Relaxed structures: NiSnAs2

Films of NiSnAs2 with (11-20) faces were cut to different thicknesses. Each has the bulk's composition, and bare surfaces. Indices refer to the conventional cell of the ordered crystal (R3m). The in-plane lattice was held at the bulk's, and all atoms relaxed.

The (11-20) surface of NiSnAs2 (R3m), 6.0 Å film, relaxed in PBE (GPAW):
12
Lattice="7.2001 0.002 0 -2.2067 6.5388 0 0 0 16.9884" pbc="T T F"
As 6.096 0.637 6.058
Sn -0.999 3.187 6.712
As 1.424 4.555 6.925
Ni 4.089 0.161 7.178
As 2.275 0.696 8.494
Ni 2.102 3.045 8.494
As 4.286 3.791 8.494
Sn 4.635 6.458 8.494
Ni 4.089 0.161 9.811
As 1.424 4.555 10.064
Sn -0.999 3.187 10.276
As 6.096 0.637 10.93
